Relaxed structures: VSnS2Se2

Sheets with different numbers of (100) layers were taken from layered VSnS2Se2, stacked as in the bulk. Indices refer to the conventional cell of the ordered crystal (Pm). Each sheet stands free in vacuum, and its atoms and in-plane lattice relaxed.

VSnS2Se2 (Pm), spin-polarized, relaxed in PBE+D3(BJ) (VASP):
{"group": "Pm", "cell": {"a": 5.7, "b": 3.463, "c": 6.482, "beta": 91.83}, "sites": [["S", "1a", 0.242, 0, 0.3483], ["S", "1b", 0.2556, 0.5, 0.8092], ["Se", "1a", 0.7426, 0, 0.6388], ["Se", "1b", 0.7315, 0.5, 0.2063], ["Sn", "1a", 0.9941, 0, 0.9929], ["V", "1b", 0.0343, 0.5, 0.5045]]}

A sheet of VSnS2Se2 (Pm), 1 layer, spin-polarized, relaxed in PBE+D3(BJ) (VASP):
6
Lattice="6.469 0 0 0 3.4617 0 0 0 15.9882" pbc="T T F"
S 5.222 1.731 6.516
S 2.181 0 6.557
V 3.252 1.731 7.715
Sn 6.428 0 8.025
Se 4.152 0 9.426
Se 1.406 1.731 9.507

A sheet of VSnS2Se2 (Pm), 2 layers, spin-polarized, relaxed in PBE+D3(BJ) (VASP):
12
Lattice="6.4721 0 0 0 3.4601 0 0 0 21.6886" pbc="T T F"
S 2.192 0 6.528
S 5.219 1.73 6.48
V 3.257 1.73 7.702
Sn 6.435 0 7.978
Se 4.173 0 9.389
Se 1.396 1.73 9.47
S 5.385 1.73 12.233
S 2.377 0 12.306
V 3.438 1.73 13.469
Sn 0.129 0 13.743
Se 4.342 0 15.167
Se 1.575 1.73 15.23
